Relaxed structures: GaVO4

In GaVO4, one Ga atom in 6 was replaced by Ge or Sn. All runs used one cell of 36 atoms, in which the atoms and the lattice relaxed.

GaVO4 (Cmcm), relaxed in r2SCAN+D3(BJ):
{"group": "Cmcm", "cell": {"a": 5.569, "b": 8.149, "c": 5.989}, "sites": [["Ga", "4a", 0, 0, 0], ["O", "8f", 0, 0.2392, 0.5281], ["O", "8g", 0.2338, 0.0191, 0.25], ["V", "4c", 0, 0.3591, 0.75]]}

Ge substituting for Ga in GaVO4 (Cmcm), 1 in 6, spin-polarized, relaxed in r2SCAN:
{"group": "P-1", "cell": {"a": 7.776, "b": 7.789, "c": 8.213, "alpha": 71.33, "beta": 71.39, "gamma": 63.18}, "sites": [["Ga", "1h", 0.5, 0.5, 0.5], ["Ga", "2i", 0.1646, 0.1713, 0.1662], ["Ga", "2i", 0.3339, 0.3332, 0.3334], ["Ge", "1a", 0, 0, 0], ["O", "2i", 0.0234, 0.9852, 0.2336], ["O", "2i", 0.0817, 0.603, 0.842], ["O", "2i", 0.1033, 0.581, 0.3436], ["O", "2i", 0.1525, 0.1911, 0.4069], ["O", "2i", 0.1772, 0.1382, 0.9274], ["O", "2i", 0.2211, 0.7622, 0.9914], ["O", "2i", 0.2509, 0.73, 0.4888], ["O", "2i", 0.3079, 0.3491, 0.0946], ["O", "2i", 0.3592, 0.3183, 0.5732], ["O", "2i", 0.4132, 0.9407, 0.1756], ["O", "2i", 0.4373, 0.9162, 0.6753], ["O", "2i", 0.4852, 0.5277, 0.7378], ["V", "2i", 0.0567, 0.7752, 0.4162], ["V", "2i", 0.2756, 0.5603, 0.917], ["V", "2i", 0.3923, 0.1087, 0.7496]]}

Ge substituting for Ga in GaVO4 (Cmcm), 1 in 6, spin-polarized, relaxed in PBEsol:
{"group": "P-1", "cell": {"a": 7.805, "b": 7.812, "c": 8.23, "alpha": 71.17, "beta": 71.19, "gamma": 63.21}, "sites": [["Ga", "1h", 0.5, 0.5, 0.5], ["Ga", "2i", 0.1657, 0.1697, 0.1664], ["Ga", "2i", 0.3338, 0.3332, 0.3335], ["Ge", "1a", 0, 0, 0], ["O", "2i", 0.0243, 0.9845, 0.2357], ["O", "2i", 0.0816, 0.6046, 0.8434], ["O", "2i", 0.1048, 0.5813, 0.343], ["O", "2i", 0.1518, 0.1926, 0.4061], ["O", "2i", 0.1792, 0.1388, 0.9269], ["O", "2i", 0.2241, 0.758, 0.9909], ["O", "2i", 0.2514, 0.7286, 0.4897], ["O", "2i", 0.3079, 0.3493, 0.0937], ["O", "2i", 0.3601, 0.318, 0.5725], ["O", "2i", 0.4132, 0.9402, 0.1761], ["O", "2i", 0.4381, 0.9152, 0.6765], ["O", "2i", 0.4846, 0.5266, 0.7389], ["V", "2i", 0.0575, 0.7745, 0.4172], ["V", "2i", 0.2759, 0.5592, 0.9169], ["V", "2i", 0.3931, 0.1088, 0.7493]]}

Ge substituting for Ga in GaVO4 (Cmcm), 1 in 6, spin-polarized, relaxed in r2SCAN+D3(BJ):
{"group": "P-1", "cell": {"a": 7.739, "b": 7.754, "c": 8.189, "alpha": 71.46, "beta": 71.53, "gamma": 63.08}, "sites": [["Ga", "1h", 0.5, 0.5, 0.5], ["Ga", "2i", 0.1644, 0.1716, 0.1662], ["Ga", "2i", 0.3339, 0.3331, 0.3334], ["Ge", "1a", 0, 0, 0], ["O", "2i", 0.0218, 0.9869, 0.2335], ["O", "2i", 0.0824, 0.6009, 0.8413], ["O", "2i", 0.1014, 0.5817, 0.3431], ["O", "2i", 0.154, 0.1895, 0.407], ["O", "2i", 0.1755, 0.1397, 0.9274], ["O", "2i", 0.2228, 0.7618, 0.9921], ["O", "2i", 0.2501, 0.732, 0.4893], ["O", "2i", 0.3094, 0.3477, 0.0946], ["O", "2i", 0.3576, 0.3198, 0.5733], ["O", "2i", 0.4138, 0.9391, 0.175], ["O", "2i", 0.4354, 0.917, 0.6746], ["O", "2i", 0.4866, 0.5262, 0.7377], ["V", "2i", 0.0555, 0.7765, 0.4161], ["V", "2i", 0.2766, 0.5593, 0.917], ["V", "2i", 0.391, 0.1099, 0.7497]]}

Sn substituting for Ga in GaVO4 (Cmcm), 1 in 6, spin-polarized, relaxed in r2SCAN:
{"group": "P-1", "cell": {"a": 7.879, "b": 7.88, "c": 8.31, "alpha": 70.92, "beta": 70.91, "gamma": 62.81}, "sites": [["Ga", "1a", 0, 0, 0], ["Ga", "2i", 0.1649, 0.164, 0.1674], ["Ga", "2i", 0.3251, 0.3341, 0.3307], ["O", "2i", 0.0237, 0.9867, 0.2361], ["O", "2i", 0.0837, 0.6086, 0.8427], ["O", "2i", 0.1078, 0.582, 0.3468], ["O", "2i", 0.1525, 0.1914, 0.4033], ["O", "2i", 0.1838, 0.1357, 0.9296], ["O", "2i", 0.2241, 0.751, 0.9957], ["O", "2i", 0.2425, 0.7436, 0.4913], ["O", "2i", 0.301, 0.3487, 0.095], ["O", "2i", 0.3538, 0.3099, 0.5736], ["O", "2i", 0.4153, 0.9394, 0.1791], ["O", "2i", 0.4413, 0.9078, 0.6809], ["O", "2i", 0.4865, 0.5272, 0.7486], ["Sn", "1h", 0.5, 0.5, 0.5], ["V", "2i", 0.0519, 0.7814, 0.416], ["V", "2i", 0.2721, 0.5595, 0.9225], ["V", "2i", 0.391, 0.101, 0.7531]]}

Sn substituting for Ga in GaVO4 (Cmcm), 1 in 6, spin-polarized, relaxed in PBEsol:
{"group": "P-1", "cell": {"a": 7.898, "b": 7.913, "c": 8.325, "alpha": 70.7, "beta": 70.75, "gamma": 62.87}, "sites": [["Ga", "1a", 0, 0, 0], ["Ga", "2i", 0.1647, 0.164, 0.1675], ["Ga", "2i", 0.3263, 0.3335, 0.3306], ["O", "2i", 0.0225, 0.9864, 0.237], ["O", "2i", 0.0842, 0.6103, 0.842], ["O", "2i", 0.1096, 0.5823, 0.3487], ["O", "2i", 0.1526, 0.1913, 0.4039], ["O", "2i", 0.1844, 0.1345, 0.9305], ["O", "2i", 0.2225, 0.7511, 0.9972], ["O", "2i", 0.239, 0.747, 0.491], ["O", "2i", 0.2991, 0.3495, 0.0957], ["O", "2i", 0.353, 0.307, 0.5739], ["O", "2i", 0.4145, 0.9402, 0.1806], ["O", "2i", 0.4405, 0.9073, 0.6821], ["O", "2i", 0.4858, 0.5284, 0.7514], ["Sn", "1h", 0.5, 0.5, 0.5], ["V", "2i", 0.0513, 0.7818, 0.4162], ["V", "2i", 0.2713, 0.5604, 0.9235], ["V", "2i", 0.391, 0.0999, 0.7534]]}

Sn substituting for Ga in GaVO4 (Cmcm), 1 in 6, spin-polarized, relaxed in r2SCAN+D3(BJ):
{"group": "P-1", "cell": {"a": 7.841, "b": 7.843, "c": 8.285, "alpha": 71.04, "beta": 71.07, "gamma": 62.69}, "sites": [["Ga", "1h", 0.5, 0.5, 0.5], ["Ga", "2i", 0.1657, 0.1752, 0.1693], ["Ga", "2i", 0.3361, 0.3351, 0.3326], ["O", "2i", 0.0254, 0.9884, 0.2484], ["O", "2i", 0.0829, 0.6054, 0.846], ["O", "2i", 0.1064, 0.5846, 0.3422], ["O", "2i", 0.1531, 0.1972, 0.4053], ["O", "2i", 0.1881, 0.148, 0.9264], ["O", "2i", 0.2449, 0.7422, 0.9918], ["O", "2i", 0.2501, 0.7262, 0.496], ["O", "2i", 0.3102, 0.346, 0.0969], ["O", "2i", 0.3626, 0.3178, 0.5705], ["O", "2i", 0.4085, 0.9396, 0.1802], ["O", "2i", 0.4372, 0.9164, 0.6785], ["O", "2i", 0.4883, 0.5223, 0.7359], ["Sn", "1a", 0, 0, 0], ["V", "2i", 0.058, 0.7735, 0.4223], ["V", "2i", 0.2825, 0.5508, 0.916], ["V", "2i", 0.3976, 0.1103, 0.747]]}
